Computed properties of Y2Se3 (C2/m)

The starting structure is a calculated one from the Alexandria database (agm002239599).

Method
Our DFT code relaxed the cell in HSE06, with our DFT code's soft PAW datasets, plane waves to 420 eV, Gaussian smearing of 0.02 eV, and energies, forces and stresses corrected to twice the k-points along each axis by r2SCAN's change. A copy was also relaxed with r2SCAN (our DFT code) and the machine-learned potential PET-OMat-S.

Computing times, on virtual CPUs of a shared AMD EPYC server
Method | k-points | One run
HSE06 (our DFT code) | 3×3×3 | 48 s on 2 CPUs
r2SCAN (our DFT code) | 5×5×4 | 82 s on 1 CPU
mBJ (VASP) | 5×5×4 | not given
SCAN0 (VASP) | 3×3×2 | not given
PET-OMat-S | n/a | under 1 s on 1 CPU
One run is the wall time to compute the 10-atom cell from scratch, at fixed geometry with those k-points, plus any analysis of its bands, orbitals and charges, which differs between methods. Semilocal runs correct the energies, forces and stresses of HSE06 (our DFT code) for a coarse k-mesh, and a single run's time leaves them out.

Structure
The crystal is monoclinic (C2/m). Its primitive cell in extended XYZ format, in Å:
10
Lattice="-7.0881 -0.0016 -0.0001 3.5381 -6.1419 -0.0001 1.1754 2.0341 6.6353" pbc="T T T"
Se -0.04 -0.069 5.012
Se -2.335 -4.041 1.623
Se -3.496 -2.062 5.027
Se 1.121 -2.048 1.608
Se -2.334 -0.051 1.608
Se -0.041 -4.058 5.027
Y 0 0 0
Y -1.187 -2.055 3.318
Y -3.56 -2.04 0
Y 0.01 -4.103 0

Properties
Band gap (eV): HSE06 gives 2.06, r2SCAN gives 1.64
Formation energy (eV/atom): HSE06 gives −2.170, r2SCAN gives −2.209, PET-OMat-S gives −1.911
Volume per atom (Å³): HSE06 gives 28.89, r2SCAN gives 28.94, PET-OMat-S gives 29.13
Bulk modulus (GPa): PET-OMat-S gives 40

In HSE06 the gap is indirect. SCAN0 typically makes a semiconductor's gap 0.7 eV too wide. The hybrid SCAN0 in the program VASP disagrees on the band gap, giving 3.05 eV. PBEsol in our DFT code disagrees on the band gap, giving 1.04 eV.

Stability
At 0 K, HSE06 finds no imaginary vibration at the zone centre.